Relaxed structures: ZnSiP2

The amount of Ru in ZnSiP2 was varied, by putting it in place of one Zn atom in cells of 64, 40 and 16 atoms. In each cell the atoms and the lattice relaxed.

ZnSiP2 (I-42d), relaxed in WC (Quantum ESPRESSO):
{"group": "I-42d", "cell": {"a": 5.364, "c": 10.468}, "sites": [["P", "8d", 0.2362, 0.75, 0.625], ["Si", "4b", 0, 0, 0.5], ["Zn", "4a", 0, 0, 0]]}

Ru substituting for Zn in ZnSiP2 (I-42d), 6.25% Ru, spin-polarized, relaxed in r2SCAN (our DFT code):
{"group": "I-4", "cell": {"a": 10.77, "c": 20.843}, "sites": [["P", "8g", 0.116, 0.3748, 0.0622], ["P", "8g", 0.1162, 0.3749, 0.5631], ["P", "8g", 0.1164, 0.8742, 0.5625], ["P", "8g", 0.1183, 0.8756, 0.0629], ["P", "8g", 0.1232, 0.6323, 0.6915], ["P", "8g", 0.1245, 0.1339, 0.1873], ["P", "8g", 0.1247, 0.6328, 0.1871], ["P", "8g", 0.1256, 0.1322, 0.6874], ["Ru", "2d", 0, 0.5, 0.75], ["Si", "2a", 0, 0, 0], ["Si", "2b", 0, 0, 0.5], ["Si", "4f", 0, 0.5, 0.5005], ["Si", "8g", 0.0002, 0.2501, 0.626], ["Si", "8g", 0.0005, 0.7501, 0.1248], ["Si", "8g", 0.2481, 0.7486, 0.2507], ["Zn", "2c", 0, 0.5, 0.25], ["Zn", "4e", 0, 0, 0.2498], ["Zn", "8g", 0.0001, 0.2502, 0.3756], ["Zn", "8g", 0.0003, 0.7477, 0.8734], ["Zn", "8g", 0.2497, 0.2502, 0.5003]]}

Ru substituting for Zn in ZnSiP2 (I-42d), 6.25% Ru, spin-polarized, relaxed in PBEsol (our DFT code):
{"group": "I-4", "cell": {"a": 10.716, "c": 20.801}, "sites": [["P", "8g", 0.1172, 0.3746, 0.0622], ["P", "8g", 0.1174, 0.3749, 0.563], ["P", "8g", 0.1175, 0.8741, 0.5625], ["P", "8g", 0.1197, 0.8758, 0.063], ["P", "8g", 0.1226, 0.6303, 0.6917], ["P", "8g", 0.1246, 0.1326, 0.1873], ["P", "8g", 0.1248, 0.6317, 0.1871], ["P", "8g", 0.1254, 0.1312, 0.6873], ["Ru", "2d", 0, 0.5, 0.75], ["Si", "2a", 0, 0, 0], ["Si", "2b", 0, 0, 0.5], ["Si", "4f", 0, 0.5, 0.5004], ["Si", "8g", 0.0001, 0.2505, 0.6261], ["Si", "8g", 0.0005, 0.7503, 0.1248], ["Si", "8g", 0.2483, 0.7489, 0.2507], ["Zn", "2c", 0, 0.5, 0.25], ["Zn", "4e", 0, 0, 0.2499], ["Zn", "8g", 0.0001, 0.2501, 0.3757], ["Zn", "8g", 0.0006, 0.7473, 0.8734], ["Zn", "8g", 0.2497, 0.2502, 0.5003]]}

Ru substituting for Zn in ZnSiP2 (I-42d), 6.25% Ru, spin-polarized, relaxed in HSE06 (our DFT code):
{"group": "I-4", "cell": {"a": 10.82, "c": 20.829}, "sites": [["P", "8g", 0.1144, 0.3748, 0.0621], ["P", "8g", 0.1148, 0.375, 0.5633], ["P", "8g", 0.1148, 0.874, 0.5626], ["P", "8g", 0.1169, 0.8758, 0.0629], ["P", "8g", 0.123, 0.6342, 0.692], ["P", "8g", 0.1244, 0.1355, 0.1872], ["P", "8g", 0.1247, 0.6343, 0.1871], ["P", "8g", 0.1257, 0.1335, 0.6874], ["Ru", "2d", 0, 0.5, 0.75], ["Si", "2a", 0, 0, 0], ["Si", "2b", 0, 0, 0.5], ["Si", "4f", 0, 0.5, 0.5007], ["Si", "8g", 0.0002, 0.2502, 0.6263], ["Si", "8g", 0.0006, 0.7502, 0.1246], ["Si", "8g", 0.248, 0.7483, 0.2508], ["Zn", "2c", 0, 0.5, 0.25], ["Zn", "4e", 0, 0, 0.2497], ["Zn", "8g", 0, 0.2526, 0.8731], ["Zn", "8g", 0.0002, 0.2502, 0.3757], ["Zn", "8g", 0.2497, 0.2502, 0.5004]]}

Ru substituting for Zn in ZnSiP2 (I-42d), 10% Ru, spin-polarized, relaxed in r2SCAN (our DFT code):
{"group": "I-4", "cell": {"a": 12.047, "c": 10.397}, "sites": [["P", "8g", 0.0431, 0.854, 0.8746], ["P", "8g", 0.0457, 0.3442, 0.6343], ["P", "8g", 0.0537, 0.3575, 0.1235], ["P", "8g", 0.0548, 0.8457, 0.376], ["P", "8g", 0.2451, 0.2512, 0.8772], ["Ru", "2d", 0, 0.5, 0.75], ["Si", "2a", 0, 0, 0], ["Si", "2c", 0, 0.5, 0.25], ["Si", "8g", 0.0998, 0.7002, 0.5025], ["Si", "8g", 0.1021, 0.197, 0.7518], ["Zn", "2b", 0, 0, 0.5], ["Zn", "8g", 0.0981, 0.6976, 0.9955], ["Zn", "8g", 0.1006, 0.2011, 0.2491]]}

Ru substituting for Zn in ZnSiP2 (I-42d), 10% Ru, spin-polarized, relaxed in PBEsol (our DFT code):
{"group": "I-4", "cell": {"a": 11.983, "c": 10.383}, "sites": [["P", "8g", 0.0441, 0.8534, 0.8746], ["P", "8g", 0.046, 0.346, 0.6348], ["P", "8g", 0.0534, 0.3566, 0.1236], ["P", "8g", 0.0539, 0.8462, 0.376], ["P", "8g", 0.2462, 0.2507, 0.8775], ["Ru", "2d", 0, 0.5, 0.75], ["Si", "2a", 0, 0, 0], ["Si", "2c", 0, 0.5, 0.25], ["Si", "8g", 0.0995, 0.7001, 0.5026], ["Si", "8g", 0.1023, 0.1972, 0.7519], ["Zn", "2b", 0, 0, 0.5], ["Zn", "8g", 0.0978, 0.6973, 0.9954], ["Zn", "8g", 0.1006, 0.201, 0.2491]]}

Ru substituting for Zn in ZnSiP2 (I-42d), 10% Ru, spin-polarized, relaxed in HSE06 (our DFT code):
{"group": "I-4", "cell": {"a": 12.106, "c": 10.383}, "sites": [["P", "8g", 0.0418, 0.8548, 0.8745], ["P", "8g", 0.0448, 0.3429, 0.6351], ["P", "8g", 0.0543, 0.3588, 0.1233], ["P", "8g", 0.0561, 0.8449, 0.3763], ["P", "8g", 0.2439, 0.2515, 0.8773], ["Ru", "2d", 0, 0.5, 0.75], ["Si", "2a", 0, 0, 0], ["Si", "2c", 0, 0.5, 0.25], ["Si", "8g", 0.0998, 0.7, 0.503], ["Si", "8g", 0.1022, 0.1968, 0.7518], ["Zn", "2b", 0, 0, 0.5], ["Zn", "8g", 0.0981, 0.6973, 0.9948], ["Zn", "8g", 0.1006, 0.2012, 0.2492]]}

Ru substituting for Zn in ZnSiP2 (I-42d), 25% Ru, relaxed in r2SCAN (our DFT code):
16
Lattice="2.6678 2.6896 -5.1383 2.6678 2.6896 5.1383 5.421 -5.4644 0" pbc="T T T"
P 4.084 1.32 -3.885
P 6.7 -1.347 -3.779
Zn 2.689 -0.021 -2.559
Si 5.4 -2.754 -2.547
Ru 8.067 -0.064 -2.486
P 6.724 1.372 -1.365
P 3.99 3.964 -1.365
P 6.756 -4.029 -1.289
P 4.043 -1.478 -1.289
Zn 5.393 -5.433 -0.003
Si 2.713 -2.73 0.003
Zn 5.406 -0.074 -0.003
Si 2.665 2.688 0.003
P 3.962 1.327 1.253
P 6.767 -1.471 1.359
Si 2.689 -0.021 2.536

Ru substituting for Zn in ZnSiP2 (I-42d), 25% Ru, relaxed in PBEsol (our DFT code):
16
Lattice="2.6521 2.683 -5.1334 2.6521 2.683 5.1334 5.3795 -5.4415 0" pbc="T T T"
Si 5.344 -0.037 -5.128
P 4.041 1.322 -3.881
P 6.668 -1.335 -3.774
Zn 2.671 -0.019 -2.555
Si 5.361 -2.74 -2.547
Ru 8.013 -0.057 -2.491
P 6.685 1.358 -1.358
P 3.961 3.97 -1.358
P 6.708 -4.021 -1.288
P 4.013 -1.459 -1.288
Si 8.029 -2.759 0.005
Zn 5.373 -0.073 -0.007
P 3.953 1.324 1.252
P 6.706 -1.461 1.359
Si 2.671 -0.019 2.533
Zn 8 -2.723 5.127

Ru substituting for Zn in ZnSiP2 (I-42d), 25% Ru, relaxed in WC (Quantum ESPRESSO):
16
Lattice="2.6588 2.687 -5.1416 2.6588 2.687 5.1416 5.4004 -5.4567 0" pbc="T T T"
Si 5.36 -0.04 -5.137
P 4.049 1.323 -3.889
P 6.694 -1.34 -3.781
Si 5.38 -2.749 -2.552
Zn 2.68 -0.021 -2.56
Ru 8.039 -0.062 -2.486
P 6.699 1.356 -1.36
P 3.977 3.976 -1.36
P 6.733 -4.037 -1.292
P 4.027 -1.461 -1.292
Zn 5.369 -5.418 -0.006
Zn 5.391 -0.08 -0.006
Si 2.658 2.686 0.004
P 3.969 1.323 1.253
P 6.725 -1.471 1.361
Si 2.68 -0.021 2.536

Ru substituting for Zn in ZnSiP2 (I-42d), 25% Ru, relaxed in HSE06 (our DFT code):
16
Lattice="2.6665 2.6972 -5.1449 2.6665 2.6972 5.1449 5.4227 -5.4841 0" pbc="T T T"
P 4.101 1.318 -3.893
P 6.7 -1.348 -3.778
Zn 2.689 -0.022 -2.559
Si 5.4 -2.764 -2.55
Ru 8.067 -0.067 -2.488
P 6.741 1.389 -1.368
P 3.969 3.96 -1.368
P 6.752 -4.032 -1.292
P 4.048 -1.497 -1.292
Si 8.074 -2.787 0.006
Si 2.726 -2.742 0.006
Zn 5.41 -0.07 -0.007
P 3.943 1.335 1.252
P 6.767 -1.484 1.367
Si 2.689 -0.022 2.534
Zn 8.057 -2.762 5.138
